Relaxed structures: Mo4SSeTe6

A uniaxial stress strained Mo4SSeTe6 along [010]. Positive strain is tensile. Indices refer to the conventional cell of the ordered crystal (Pm). The atoms and the rest of the lattice relaxed, so that the only stress is the imposed one.

Mo4SSeTe6 (Pm), -1.5% uniaxial strain along [010], relaxed in rev-vdW-DF2 (VASP):
{"group": "Pm", "cell": {"a": 5.997, "b": 3.405, "c": 13.906, "beta": 90.03}, "sites": [["Mo", "1a", 0.3493, 0, 0.755], ["Mo", "1a", 0.6689, 0, 0.2539], ["Mo", "1b", 0.1555, 0.5, 0.2526], ["Mo", "1b", 0.8265, 0.5, 0.7556], ["S", "1a", 0.67, 0, 0.8606], ["Se", "1b", 0.8308, 0.5, 0.3707], ["Te", "1a", 0.3301, 0, 0.385], ["Te", "1a", 0.3327, 0, 0.1217], ["Te", "1a", 0.6726, 0, 0.6167], ["Te", "1b", 0.1673, 0.5, 0.6248], ["Te", "1b", 0.1692, 0.5, 0.8868], ["Te", "1b", 0.8271, 0.5, 0.1168]]}

Mo4SSeTe6 (Pm), -0.75% uniaxial strain along [010], relaxed in rev-vdW-DF2 (VASP):
{"group": "Pm", "cell": {"a": 5.988, "b": 3.431, "c": 13.886, "beta": 90.03}, "sites": [["Mo", "1a", 0.3492, 0, 0.755], ["Mo", "1a", 0.669, 0, 0.2538], ["Mo", "1b", 0.1556, 0.5, 0.2526], ["Mo", "1b", 0.8265, 0.5, 0.7556], ["S", "1a", 0.6706, 0, 0.8604], ["Se", "1b", 0.8302, 0.5, 0.3706], ["Te", "1a", 0.3295, 0, 0.3849], ["Te", "1a", 0.3321, 0, 0.1218], ["Te", "1a", 0.6732, 0, 0.6168], ["Te", "1b", 0.1679, 0.5, 0.6249], ["Te", "1b", 0.1698, 0.5, 0.8868], ["Te", "1b", 0.8265, 0.5, 0.1169]]}

Mo4SSeTe6 (Pm), +0.75% uniaxial strain along [010], relaxed in rev-vdW-DF2 (VASP):
{"group": "Pm", "cell": {"a": 5.967, "b": 3.483, "c": 13.845, "beta": 90.02}, "sites": [["Mo", "1a", 0.3496, 0, 0.755], ["Mo", "1a", 0.6686, 0, 0.2538], ["Mo", "1b", 0.1552, 0.5, 0.2527], ["Mo", "1b", 0.8269, 0.5, 0.7555], ["S", "1a", 0.6724, 0, 0.8602], ["Se", "1b", 0.8283, 0.5, 0.3703], ["Te", "1a", 0.3276, 0, 0.3848], ["Te", "1a", 0.3303, 0, 0.122], ["Te", "1a", 0.675, 0, 0.6169], ["Te", "1b", 0.1696, 0.5, 0.6251], ["Te", "1b", 0.1717, 0.5, 0.8867], ["Te", "1b", 0.8247, 0.5, 0.117]]}

Mo4SSeTe6 (Pm), +1.5% uniaxial strain along [010], relaxed in rev-vdW-DF2 (VASP):
{"group": "Pm", "cell": {"a": 5.957, "b": 3.509, "c": 13.821, "beta": 90.03}, "sites": [["Mo", "1a", 0.3501, 0, 0.755], ["Mo", "1a", 0.6682, 0, 0.2538], ["Mo", "1b", 0.1548, 0.5, 0.2527], ["Mo", "1b", 0.8272, 0.5, 0.7555], ["S", "1a", 0.6736, 0, 0.8601], ["Se", "1b", 0.8271, 0.5, 0.3702], ["Te", "1a", 0.3265, 0, 0.3848], ["Te", "1a", 0.3291, 0, 0.122], ["Te", "1a", 0.6761, 0, 0.6169], ["Te", "1b", 0.1707, 0.5, 0.6252], ["Te", "1b", 0.1729, 0.5, 0.8867], ["Te", "1b", 0.8236, 0.5, 0.117]]}

Mo4SSeTe6 (Pm), +1.5% uniaxial strain along [010], other dimensions held, relaxed in rev-vdW-DF2 (VASP):
{"group": "Pm", "cell": {"a": 5.978, "b": 3.509, "c": 13.865, "beta": 90.03}, "sites": [["Mo", "1a", 0.35, 0, 0.755], ["Mo", "1a", 0.6683, 0, 0.2538], ["Mo", "1b", 0.155, 0.5, 0.2527], ["Mo", "1b", 0.827, 0.5, 0.7554], ["S", "1a", 0.6732, 0, 0.8595], ["Se", "1b", 0.8276, 0.5, 0.3698], ["Te", "1a", 0.327, 0, 0.3843], ["Te", "1a", 0.3295, 0, 0.1226], ["Te", "1a", 0.6756, 0, 0.6174], ["Te", "1b", 0.1704, 0.5, 0.6257], ["Te", "1b", 0.1724, 0.5, 0.8861], ["Te", "1b", 0.8241, 0.5, 0.1176]]}
